Relaxed structures: CaMg3H8

One point defect at a time was put into CaMg3H8: H vacancy (next to 3 Mg); Mg vacancy (site 2 of 2). The perfect cell has 24 atoms. Its lattice was held, and the atoms relaxed.

CaMg3H8 (Immm), relaxed in LDA (SIESTA):
{"group": "Immm", "cell": {"a": 6.277, "b": 6.339, "c": 6.61}, "sites": [["Ca", "2c", 0, 0, 0.5], ["H", "4i", 0, 0, 0.1799], ["H", "4j", 0, 0.5, 0.1873], ["H", "8n", 0.2, 0.2741, 0.5], ["Mg", "2b", 0, 0.5, 0.5], ["Mg", "4g", 0, 0.2421, 0]]}

A neutral Mg vacancy (site 2 of 2) in CaMg3H8 (Immm), 24-atom cell, relaxed in LDA (SIESTA):
23
Lattice="0 0 -6.3389 4.4383 4.4383 0 4.6743 -4.6743 0" pbc="T T T"
Mg 4.556 -0.118 -6.213
H 3.237 -1.438 -6.101
H 5.876 1.202 -6.101
Ca 2.219 2.219 -4.922
H 3.647 -3.647 -4.819
H 1.028 -1.028 -4.819
H 5.397 -0.958 -4.665
H 3.716 0.722 -4.665
Mg 2.337 -2.337 -4.611
Mg 0 0 -3.793
H 3.208 -1.467 -3.122
Mg 4.556 -0.118 -3.138
H 5.905 1.231 -3.122
H 1.28 1.28 -3.124
H 3.158 3.158 -3.124
Mg 2.219 2.219 -1.616
H 4.394 -4.394 -1.498
H 5.417 -0.978 -1.548
H 0.281 -0.281 -1.498
H 3.696 0.742 -1.548
Ca 2.337 -2.337 -1.4
H 1.298 1.298 -0.284
H 3.14 3.14 -0.284
